Relaxed structures: HgCN2

In HgCN2, one C atom in 8 was replaced by Ga, As or Sb. All runs used one cell of 32 atoms, in which the atoms and the lattice relaxed.

HgCN2 (P21/c), relaxed in SCAN+rVV10 (VASP):
{"group": "P2_1/c", "cell": {"a": 5.488, "b": 7.005, "c": 6.751, "beta": 111.16}, "sites": [["C", "4e", 0.4344, 0.1402, 0.2776], ["Hg", "4e", 0.0097, 0.6146, 0.7555], ["N", "4e", 0.1846, 0.1389, 0.2098], ["N", "4e", 0.3342, 0.6389, 0.1673]]}

As substituting for C in HgCN2 (P21/c), 1 in 8, spin-polarized, relaxed in r2SCAN+rVV10 (our DFT code):
32
Lattice="2.9933 0.0554 6.5001 -5.5564 6.9787 -0.1811 -5.502 -6.9367 -0.3174" pbc="T T T"
N -5.077 -5.972 0.709
N -4.057 -2.555 0.895
N -4.18 4.434 0.919
Hg -6.384 -4.331 0.991
N -4.994 0.927 1.031
C -2.938 -2.519 1.295
Hg -6.154 -0.83 1.296
Hg -6.193 2.66 1.312
C -3.062 4.441 1.318
Hg -0.628 -0.793 1.444
N -7.37 -2.54 1.469
C -3.858 0.937 1.621
N -1.748 -2.523 1.773
N -7.893 0.8 1.919
As -3.919 -5.598 2.074
N -2.781 0.948 2.123
N -5.324 -0.854 3.993
N 0.265 -0.691 4.164
N -6.217 2.658 4.234
C -4.214 -0.913 4.41
Hg -7.324 0.85 4.444
N -0.816 2.585 4.495
C 1.345 -0.852 4.64
C -5.137 -4.316 4.653
Hg -1.836 -2.622 4.671
Hg -1.942 0.838 4.662
Hg -1.934 4.316 4.709
C -5.059 2.654 4.781
N -3.032 -0.937 4.912
N -4.006 -4.285 5.021
N -3.055 6.034 4.987
N -3.965 2.624 5.242
